Hg3Cu7 (C2/m)

Hg3Cu7 was modelled from Au3Cu7 (C2/m) by replacing Au by Hg.

How was it computed?
Structure relaxed by r2SCAN in the program VASP. Relaxed separately: PBEsol (VASP) and the machine-learned potential PET-MAD-S 1.6.

Computing times, on virtual CPUs of a shared Intel Xeon server
Method | k-points | One run
r2SCAN (VASP) | 8×6×8 | not given
r2SCAN (GPAW) | 8×6×8 | 11 min on 8 CPUs
PBEsol (VASP) | 8×6×8 | not given
PET-MAD-S 1.6 | n/a | under 1 s on 1 CPU
One run is the wall time to compute the 10-atom cell from scratch, at fixed geometry with those k-points, plus any analysis of its bands, orbitals and charges, which differs between methods.

The density of states is a broadened average over interpolated bands, and can be 20% or more from the value at the Fermi level itself.

Where are the atoms?
data_Hg3Cu7
_symmetry_space_group_name_H-M 'C2/m'
_symmetry_Int_Tables_number 12
_cell_length_a 13.993
_cell_length_b 3.947
_cell_length_c 5.406
_cell_angle_alpha 90
_cell_angle_beta 105.13
_cell_angle_gamma 90
loop_
_atom_site_label
_atom_site_fract_x
_atom_site_fract_y
_atom_site_fract_z
Cu1 0 0 0
Cu2 0.1989 0 0.6018
Cu3 0.6003 0 0.3125
Cu4 0.409 0 0.1852
Hg1 0 0 0.5
Hg2 0.1963 0 0.1172

What does the calculation predict?
Method | Formation energy (eV/atom) | Volume per atom (Å³) | Bulk modulus (GPa) | Density of states at E_F (states/eV per atom)
r2SCAN | 0.158 | 14.41 | n/a | 0.27
PBEsol | 0.109 | 14.11 | n/a | 0.28
PET-MAD-S 1.6 | 0.155 | 14.29 | 113 | n/a

It has no band gap in r2SCAN.

What is known of its stability?
At 0 K, PET-MAD-S 1.6 finds no imaginary vibration in a supercell of 40 atoms. In r2SCAN it is unstable against its elements.